Relaxed structures: CuCl

Films of CuCl with (110) faces were cut to different thicknesses. Each has the bulk's composition, and bare surfaces. The in-plane lattice was held at the bulk's, and all atoms relaxed.

The (110) surface of CuCl (F-43m), 7.5 Å film, relaxed in PBEsol (GPAW):
8
Lattice="5.3115 0 0 0 3.7558 0 0 0 18.6164" pbc="T T F"
Cl 1.378 0.064 6.26
Cu 2.145 1.942 7.247
Cu 0.478 0.064 8.309
Cl 4.147 1.942 8.304
Cl 1.491 0.064 10.312
Cu 3.134 1.942 10.308
Cu 4.801 0.064 11.37
Cl 4.033 1.942 12.356

The (110) surface of CuCl (F-43m), 11.2 Å film, relaxed in PBEsol (GPAW):
12
Lattice="5.3115 0 0 0 3.7558 0 0 0 22.3606" pbc="T T F"
Cl 1.394 0.064 6.224
Cu 2.208 1.942 7.222
Cu 0.691 0.064 8.334
Cl 4.204 1.942 8.321
Cu 2.426 1.942 9.736
Cl 1.3 0.064 10.474
Cl 3.955 1.942 11.887
Cu 5.081 0.064 12.624
Cl 1.548 0.064 14.04
Cu 3.347 1.942 14.027
Cu 4.863 0.064 15.138
Cl 4.05 1.942 16.137
